Relaxed structures: TiS2

In TiS2, one S atom in 18 was replaced by P or As. All runs used one cell of 27 atoms, in which the atoms and the lattice relaxed.

P substituting for S in TiS2 (P-3m1), 1 in 18, relaxed in PBE+D3(BJ) (GPAW):
{"group": "R3m", "cell": {"a": 10.074, "c": 16.325}, "sites": [["P", "3a", 0, 0, 0.796], ["S", "3a", 0, 0, 0.1361], ["S", "3a", 0, 0, 0.4678], ["S", "9b", 0.2197, 0.1098, 0.6441], ["S", "9b", 0.2219, 0.4438, 0.9767], ["S", "9b", 0.2221, 0.4441, 0.6428], ["S", "18c", 0.0009, 0.3338, 0.1349], ["Ti", "9b", 0.1098, 0.2197, 0.8882], ["Ti", "9b", 0.1108, 0.5554, 0.8902], ["Ti", "9b", 0.1108, 0.5554, 0.2217]]}

As substituting for S in TiS2 (P-3m1), 1 in 18, relaxed in PBE+D3(BJ) (GPAW):
{"group": "R3m", "cell": {"a": 10.072, "c": 16.411}, "sites": [["As", "3a", 0, 0, 0.122], ["S", "3a", 0, 0, 0.4698], ["S", "3a", 0, 0, 0.8013], ["S", "9b", 0.2191, 0.1096, 0.9769], ["S", "9b", 0.2214, 0.1107, 0.6437], ["S", "9b", 0.2222, 0.4443, 0.9758], ["S", "18c", 0.0003, 0.3334, 0.4687], ["Ti", "9b", 0.1091, 0.5545, 0.8906], ["Ti", "9b", 0.1106, 0.5553, 0.2233], ["Ti", "9b", 0.1111, 0.2222, 0.888]]}
